Relaxed structures: PdCu5Sn2

A uniaxial stress strained PdCu5Sn2 along [100]. Positive strain is tensile. Indices refer to the conventional cell of the ordered crystal (Pm). The atoms and the rest of the lattice relaxed, so that the only stress is the imposed one.

PdCu5Sn2 (Pm), relaxed in PBEsol (GPAW):
{"group": "Pm", "cell": {"a": 4.75, "b": 4.37, "c": 5.473, "beta": 90.7}, "sites": [["Cu", "1a", 0.3091, 0, 0.4982], ["Cu", "1a", 0.8477, 0, 0.2486], ["Cu", "1b", 0.1541, 0.5, 0.2522], ["Cu", "1b", 0.1726, 0.5, 0.7487], ["Cu", "1b", 0.6901, 0.5, 0.0061], ["Pd", "1a", 0.8303, 0, 0.7487], ["Sn", "1a", 0.3352, 0, 0.0026], ["Sn", "1b", 0.6609, 0.5, 0.4949]]}

PdCu5Sn2 (Pm), -1% uniaxial strain along [100], relaxed in r2SCAN (VASP):
{"group": "Pm", "cell": {"a": 4.726, "b": 4.397, "c": 5.53, "beta": 90.62}, "sites": [["Cu", "1a", 0.3085, 0, 0.4972], ["Cu", "1a", 0.8455, 0, 0.2489], ["Cu", "1b", 0.1552, 0.5, 0.2522], ["Cu", "1b", 0.1748, 0.5, 0.7482], ["Cu", "1b", 0.6905, 0.5, 0.0068], ["Pd", "1a", 0.8292, 0, 0.7489], ["Sn", "1a", 0.3327, 0, 0.0031], ["Sn", "1b", 0.6635, 0.5, 0.4947]]}

PdCu5Sn2 (Pm), -1% uniaxial strain along [100], relaxed in PBEsol (GPAW):
{"group": "Pm", "cell": {"a": 4.702, "b": 4.38, "c": 5.498, "beta": 90.61}, "sites": [["Cu", "1a", 0.3102, 0, 0.497], ["Cu", "1a", 0.8454, 0, 0.2493], ["Cu", "1b", 0.1556, 0.5, 0.2513], ["Cu", "1b", 0.1739, 0.5, 0.7492], ["Cu", "1b", 0.6885, 0.5, 0.0064], ["Pd", "1a", 0.8297, 0, 0.7488], ["Sn", "1a", 0.3334, 0, 0.0026], ["Sn", "1b", 0.6632, 0.5, 0.4953]]}

PdCu5Sn2 (Pm), -0.5% uniaxial strain along [100], relaxed in r2SCAN (VASP):
{"group": "Pm", "cell": {"a": 4.749, "b": 4.392, "c": 5.518, "beta": 90.65}, "sites": [["Cu", "1a", 0.3079, 0, 0.4977], ["Cu", "1a", 0.8465, 0, 0.2486], ["Cu", "1b", 0.1547, 0.5, 0.2527], ["Cu", "1b", 0.1739, 0.5, 0.7479], ["Cu", "1b", 0.6918, 0.5, 0.0067], ["Pd", "1a", 0.8295, 0, 0.7489], ["Sn", "1a", 0.3336, 0, 0.003], ["Sn", "1b", 0.6623, 0.5, 0.4946]]}

PdCu5Sn2 (Pm), -0.5% uniaxial strain along [100], relaxed in PBEsol (GPAW):
{"group": "Pm", "cell": {"a": 4.726, "b": 4.375, "c": 5.485, "beta": 90.65}, "sites": [["Cu", "1a", 0.3097, 0, 0.4976], ["Cu", "1a", 0.8465, 0, 0.249], ["Cu", "1b", 0.1549, 0.5, 0.2518], ["Cu", "1b", 0.1733, 0.5, 0.7489], ["Cu", "1b", 0.6892, 0.5, 0.0063], ["Pd", "1a", 0.83, 0, 0.7487], ["Sn", "1a", 0.3343, 0, 0.0025], ["Sn", "1b", 0.6621, 0.5, 0.4952]]}

PdCu5Sn2 (Pm), +0.5% uniaxial strain along [100], relaxed in r2SCAN (VASP):
{"group": "Pm", "cell": {"a": 4.797, "b": 4.38, "c": 5.495, "beta": 90.75}, "sites": [["Cu", "1a", 0.3067, 0, 0.4988], ["Cu", "1a", 0.8491, 0, 0.2478], ["Cu", "1b", 0.1531, 0.5, 0.2535], ["Cu", "1b", 0.1723, 0.5, 0.7475], ["Cu", "1b", 0.6934, 0.5, 0.0064], ["Pd", "1a", 0.8301, 0, 0.7488], ["Sn", "1a", 0.3355, 0, 0.003], ["Sn", "1b", 0.6598, 0.5, 0.4942]]}

PdCu5Sn2 (Pm), +0.5% uniaxial strain along [100], relaxed in PBEsol (GPAW):
{"group": "Pm", "cell": {"a": 4.773, "b": 4.363, "c": 5.462, "beta": 90.74}, "sites": [["Cu", "1a", 0.3083, 0, 0.4988], ["Cu", "1a", 0.8489, 0, 0.2482], ["Cu", "1b", 0.1533, 0.5, 0.2526], ["Cu", "1b", 0.1721, 0.5, 0.7485], ["Cu", "1b", 0.691, 0.5, 0.006], ["Pd", "1a", 0.8305, 0, 0.7486], ["Sn", "1a", 0.3362, 0, 0.0026], ["Sn", "1b", 0.6597, 0.5, 0.4947]]}

PdCu5Sn2 (Pm), +1% uniaxial strain along [100], relaxed in r2SCAN (VASP):
{"group": "Pm", "cell": {"a": 4.821, "b": 4.373, "c": 5.485, "beta": 90.82}, "sites": [["Cu", "1a", 0.306, 0, 0.4994], ["Cu", "1a", 0.8507, 0, 0.2474], ["Cu", "1b", 0.152, 0.5, 0.2539], ["Cu", "1b", 0.1717, 0.5, 0.7474], ["Cu", "1b", 0.694, 0.5, 0.0062], ["Pd", "1a", 0.8305, 0, 0.7488], ["Sn", "1a", 0.3366, 0, 0.0032], ["Sn", "1b", 0.6585, 0.5, 0.4938]]}

PdCu5Sn2 (Pm), +1% uniaxial strain along [100], relaxed in PBEsol (GPAW):
{"group": "Pm", "cell": {"a": 4.797, "b": 4.356, "c": 5.452, "beta": 90.8}, "sites": [["Cu", "1a", 0.3075, 0, 0.4994], ["Cu", "1a", 0.8501, 0, 0.2478], ["Cu", "1b", 0.1525, 0.5, 0.253], ["Cu", "1b", 0.1715, 0.5, 0.7483], ["Cu", "1b", 0.6921, 0.5, 0.0059], ["Pd", "1a", 0.8307, 0, 0.7485], ["Sn", "1a", 0.3372, 0, 0.0027], ["Sn", "1b", 0.6584, 0.5, 0.4944]]}

PdCu5Sn2 (Pm), +1% uniaxial strain along [100], other dimensions held, relaxed in r2SCAN (VASP):
{"group": "Pm", "cell": {"a": 4.821, "b": 4.386, "c": 5.506, "beta": 90.7}, "sites": [["Cu", "1a", 0.3062, 0, 0.499], ["Cu", "1a", 0.8502, 0, 0.2475], ["Cu", "1b", 0.1526, 0.5, 0.2539], ["Cu", "1b", 0.1716, 0.5, 0.7473], ["Cu", "1b", 0.6939, 0.5, 0.0067], ["Pd", "1a", 0.8303, 0, 0.7487], ["Sn", "1a", 0.3359, 0, 0.0027], ["Sn", "1b", 0.6593, 0.5, 0.4942]]}

PdCu5Sn2 (Pm), +1% uniaxial strain along [100], other dimensions held, relaxed in PBEsol (GPAW):
{"group": "Pm", "cell": {"a": 4.797, "b": 4.37, "c": 5.473, "beta": 90.69}, "sites": [["Cu", "1a", 0.3076, 0, 0.499], ["Cu", "1a", 0.8497, 0, 0.2479], ["Cu", "1b", 0.153, 0.5, 0.253], ["Cu", "1b", 0.1713, 0.5, 0.7483], ["Cu", "1b", 0.6922, 0.5, 0.0062], ["Pd", "1a", 0.8305, 0, 0.7485], ["Sn", "1a", 0.3365, 0, 0.0024], ["Sn", "1b", 0.6591, 0.5, 0.4948]]}
